Trigonal Ba2HgO3 from first principles

The starting structure is a calculated one, made by putting other elements into a structure from the Materials Project or the Crystallography Open Database and relaxing it with the learned potential PET-OMat.

Method
Structure relaxed by HSE06 in the program VASP. Relaxed separately: r2SCAN (VASP), the machine-learned potential MACE-MPA-0 and SCAN+rVV10 (VASP).

Computing times, on virtual CPUs of a shared Intel Xeon server
Method | k-points | One run
HSE06 (VASP) | 4×4×4 | 4.9 min on 16 CPUs
r2SCAN (VASP) | 7×7×7 | 4.1 min on 1 CPU
mBJ (VASP) | 7×7×7 | 4.4 min on 1 CPU
SCAN+rVV10 (VASP) | 7×7×7 | 4.2 min on 2 CPUs
r2SCAN0 (VASP) | 4×4×4 | 6.7 min on 8 CPUs
MACE-MPA-0 | n/a | under 1 s on 1 CPU
One run is the wall time to compute the 6-atom cell from scratch, at fixed geometry with those k-points, plus any analysis of its bands, orbitals and charges, which differs between methods. Semilocal runs correct the energies, forces and stresses of HSE06 (VASP) for a coarse k-mesh, and a single run's time leaves them out.

Spin-orbit coupling is left out of the properties listed below, though the crystal holds Hg. SCAN+rVV10 is the meta-GGA SCAN with nonlocal correlation for dispersion forces. SCAN+rVV10 typically makes a semiconductor's gap 0.8 eV too narrow. The HSE06 k-mesh is coarse, which can put its gap about 0.05 eV off.

Structure
The crystal is trigonal (R-3m). Its primitive cell in fractional coordinates:
a, b, c = 4.027, 4.027, 9.982 Å; α, β, γ = 101.64°, 90°, 120°
O 0.5 0 0.5
O 0.9322 0.8645 0.7967
O 0.0678 0.1355 0.2033
Ba 0.7795 0.559 0.3385
Ba 0.2205 0.441 0.6615
Hg 0 0 0

Ba has 6 O at 2.67 to 2.80 Å.

Stability
At 0 K, PBEsol in the program Quantum ESPRESSO finds no imaginary vibration at the zone centre.

Properties
Property | Method and value
Band gap (eV) | HSE06 gives 3.54, r2SCAN gives 2.56, SCAN+rVV10 gives 2.55
Formation energy (eV/atom) | HSE06 gives −1.977, r2SCAN gives −2.118, MACE-MPA-0 gives −2.016, SCAN+rVV10 gives −2.170
Volume per atom (Å³) | HSE06 gives 22.73, r2SCAN gives 22.75, MACE-MPA-0 gives 23.42, SCAN+rVV10 gives 22.37
Bulk modulus (GPa) | MACE-MPA-0 gives 57
Harmonic-mean electron mass (m_e) | r2SCAN gives 0.834, SCAN+rVV10 gives 1.000
Harmonic-mean hole mass (m_e) | r2SCAN gives 1.89, SCAN+rVV10 gives 1.79
Shear modulus (GPa) | MACE-MPA-0 gives 13

In HSE06 the valence edge is mainly O p.